Relaxed structures: Rh

In pure Rh, one Rh atom in 27 was replaced by Cu or Ag. All runs used one cell of 27 atoms, in which the atoms and the lattice relaxed.

Ag substituting for Rh in Rh (Fm-3m), 1 in 27, relaxed in PBEsol (VASP):
{"group": "Fm-3m", "cell": {"a": 11.369}, "sites": [["Ag", "4a", 0, 0, 0], ["Rh", "24e", 0, 0, 0.3329], ["Rh", "32f", 0.1667, 0.1667, 0.3333], ["Rh", "48h", 0, 0.1688, 0.1688]]}
